Relaxed structures: In2PAs

One point defect at a time was put into In2PAs: P-on-In antisite (site 6 of 6); As-on-In antisite (site 6 of 6). The perfect cell has 24 atoms. Its lattice was held, and the atoms relaxed.

A neutral P-on-In antisite (site 6 of 6) in In2PAs (Pm), 24-atom cell, relaxed in PBEsol (GPAW):
24
Lattice="-7.3118 -4.223 -0.0014 7.3118 -4.223 0.0014 0.002 4.223 10.3461" pbc="T T T"
As -0.036 -4.144 2.621
As -3.578 -2.111 2.619
As 3.636 -2.111 2.586
As -0.036 -0.079 2.621
P -1.221 -2.111 3.381
In 2.441 -4.225 3.543
In 6.081 -2.111 3.469
In 2.441 0.002 3.543
As -1.201 -2.111 5.841
P 2.43 -4.228 6.088
As 6.108 -2.111 6.078
P 2.43 0.005 6.088
In -6.045 -2.111 6.946
In 1.257 -2.111 6.911
In -2.471 -0.018 6.895
In 4.841 0.018 6.896
P 1.212 -2.111 9.48
P -2.435 -0.017 9.457
P 4.877 0.017 9.459
P 1.227 2.111 9.49
In -0.005 -4.233 10.3
In -3.656 -2.111 10.303
In 3.672 -2.111 10.282
In -0.005 0.01 10.3

A neutral As-on-In antisite (site 6 of 6) in In2PAs (Pm), 24-atom cell, relaxed in PBEsol (GPAW):
24
Lattice="-7.3118 -4.223 -0.0014 7.3118 -4.223 0.0014 0.002 4.223 10.3461" pbc="T T T"
As 0.01 -4.211 2.561
As -3.668 -2.111 2.587
As 3.644 -2.111 2.576
As 0.01 -0.012 2.561
As -1.229 -2.111 3.406
In 2.444 -4.211 3.539
In 6.087 -2.111 3.461
In 2.444 -0.012 3.539
As -1.213 -2.111 6.007
P 2.437 -4.226 6.081
As 6.102 -2.111 6.073
P 2.437 0.003 6.081
In -6.045 -2.111 6.926
In 1.261 -2.111 6.91
In -2.477 -0.004 6.935
In 4.835 0.004 6.937
P 1.224 -2.111 9.457
P -2.442 -0.002 9.487
P 4.87 0.002 9.489
P 1.229 2.111 9.47
In 0.006 -4.223 10.264
In -3.658 -2.111 10.295
In 3.651 -2.111 10.294
In 0.006 0 10.264
